Hg4SSeTe2 (Ama2)

Hg4SSeTe2 was modelled from Hg4SSeTe2 (I-42m) by rearranging the Se and Te atoms into a pattern of space group Ama2.

Structure relaxed by r2SCAN in the program VASP. Also run on that structure: SOGGA11 (VASP). Relaxed separately: PBEsol (VASP) and the machine-learned potential PET-OMat-S+D3(BJ).

Computing times, on virtual CPUs of a shared AMD EPYC server
Method | k-points | One run
r2SCAN (VASP) | 4×4×3 | not given
r2SCAN (GPAW) | 4×4×3 | 9 min on 8 CPUs
PBEsol (VASP) | 4×4×3 | not given
SOGGA11 (VASP) | 4×4×3 | not given
HSE06 (VASP) | 2×2×2 | not given
PET-OMat-S+D3(BJ) | n/a | under 1 s on 1 CPU
One run is the wall time to compute the 16-atom cell from scratch, at fixed geometry with those k-points, plus any analysis of its bands, orbitals and charges, which differs between methods.

Spin-orbit coupling is left out of the properties listed below, though the crystal holds Hg and Te. The formation energy's elemental references include the S8 molecule. SOGGA11 is a GGA of the Minnesota family, which keeps the gradient expansion to second order and was otherwise fitted to molecules. SOGGA11 typically makes a semiconductor's gap 1.0 eV too narrow.

data_Hg4SSeTe2
_symmetry_space_group_name_H-M 'Ama2'
_symmetry_Int_Tables_number 40
_cell_length_a 8.947
_cell_length_b 8.946
_cell_length_c 12.623
_cell_angle_alpha 90
_cell_angle_beta 90
_cell_angle_gamma 90
loop_
_atom_site_label
_atom_site_fract_x
_atom_site_fract_y
_atom_site_fract_z
S1 0.25 0.2548 0.2501
Te1 0.75 0.2481 0.2499
Se1 0 0 0.4999
Te2 0 0 0.9997
Hg1 0.25 0.4889 0.123
Hg2 0.25 0.0218 0.1329
Hg3 0.0167 0.2419 0.3723

Property | r2SCAN | PBEsol | PET-OMat-S+D3(BJ) | SOGGA11
Band gap (eV) | 0.00 | 0.00 | n/a | 0.11
Formation energy (eV/atom) | −0.190 | −0.151 | −0.121 | n/a
Volume per atom (Å³) | 31.57 | 30.75 | 31.29 | n/a

It has no band gap in r2SCAN. In GPAW, r2SCAN gives a formation energy of −0.233 eV/atom.

At 0 K, PET-OMat-S+D3(BJ) finds a vibration that is very soft or unstable. In r2SCAN another ordering, of space group C2, lies 5 meV/atom lower.